Relaxed structures: Ta4VC5

The amount of P in Ta4VC5 was varied, by putting it in place of one C atom (site 1 of 3) in cells of 30 and 10 atoms. In each cell the atoms and the lattice relaxed.

P substituting for C (site 1 of 3) in Ta4VC5 (R-3m), 6.67% P, relaxed in PBE (VASP):
{"group": "C2/m", "cell": {"a": 5.486, "b": 9.504, "c": 12.997, "beta": 98.06}, "sites": [["C", "4g", 0, 0.3335, 0], ["C", "4i", 0.1036, 0.5, 0.7899], ["C", "4i", 0.1977, 0, 0.5901], ["C", "8j", 0.0934, 0.1631, 0.7898], ["C", "8j", 0.1964, 0.333, 0.5903], ["P", "2a", 0, 0, 0], ["Ta", "4i", 0.102, 0, 0.3069], ["Ta", "4i", 0.1727, 0.5, 0.1104], ["Ta", "8j", 0.1044, 0.333, 0.3146], ["Ta", "8j", 0.2183, 0.1821, 0.1104], ["V", "2d", 0, 0.5, 0.5], ["V", "4h", 0, 0.1623, 0.5]]}

P substituting for C (site 1 of 3) in Ta4VC5 (R-3m), 20% P, relaxed in PBE (VASP):
10
Lattice="3.1481 0 0 1.574 2.7263 0 -1.574 -0.9088 13.7383" pbc="T T T"
P 0 0 0
Ta 3.148 1.818 1.904
C 1.574 0.909 3.105
Ta 0 0 4.404
C 3.148 1.818 5.7
V 1.574 0.909 6.869
C 0 0 8.038
Ta 3.148 1.818 9.334
C 1.574 0.909 10.633
Ta 0 0 11.834
